Crystal record: K5BiO5 (C2/m)

This crystal was built from Ag5BiO5 (C2/m) by replacing Ag by Na, then replacing Na by K.

We optimised the atoms and lattice with plane-wave r2SCAN in VASP, keeping the symmetry. We then ran the hybrid HSE06 (VASP) on the result. For comparison we relaxed it with PBEsol (VASP).

Computing times, on virtual CPUs of a shared Intel Xeon server
Method | k-points | One run
r2SCAN (VASP) | 6×6×4 | not given
r2SCAN (GPAW) | 6×6×4 | 12 min on 8 CPUs
PBEsol (VASP) | 6×6×4 | not given
TASK (VASP) | 6×6×4 | not given
mBJ (VASP) | 6×6×4 | not given
DD-r2SCANH (VASP) | 3×3×2 | not given
HSE06 (VASP) | 3×3×2 | not given
One run is the wall time to compute the 11-atom cell from scratch, at fixed geometry with those k-points, plus any analysis of its bands, orbitals and charges, which differs between methods. One run of DD-r2SCANH (VASP) leaves out the run for its permittivity.

A machine-learned potential finds that this structure, once disturbed, distorts and gains at least 43 meV per atom. Spin-orbit coupling is left out of the properties listed below, though the crystal holds Bi.

The crystal is monoclinic (C2/m). Its primitive cell in fractional coordinates:
a, b, c = 6.595, 6.595, 7.234 Å; α, β, γ = 108.61°, 108.61°, 44.6°
O 0.5 0.5 0.5
O 0.1283 0.1283 0.3672
O 0.8717 0.8717 0.6328
O 0.1338 0.1338 0.7834
O 0.8662 0.8662 0.2166
K 0 0 0
K 0.3036 0.3036 0.1946
K 0.6964 0.6964 0.8054
K 0.3304 0.3304 0.661
K 0.6696 0.6696 0.339
Bi 0 0 0.5

Bi has 6 O at 2.10 to 2.50 Å.

Property | r2SCAN | HSE06 | PBEsol
Band gap (eV) | 1.22 | 2.19 | 0.86
Formation energy (eV/atom) | −1.365 | n/a | −1.278
Volume per atom (Å³) | 18.85 | n/a | 18.78
Harmonic-mean electron mass (m_e) | 0.543 | n/a | 0.490

In r2SCAN the gap is indirect; the valence edge is mainly O p; the conduction edge is mainly O p and Bi s. mBJ in the program VASP disagrees on the harmonic-mean electron mass, giving 1.354 m_e. TASK in the program VASP disagrees on the harmonic-mean electron mass, giving 1.205 m_e.

At 0 K, the machine-learned potential MACE-MPA-0 finds it unstable, with imaginary vibration at the zone centre (down to 259i cm⁻¹).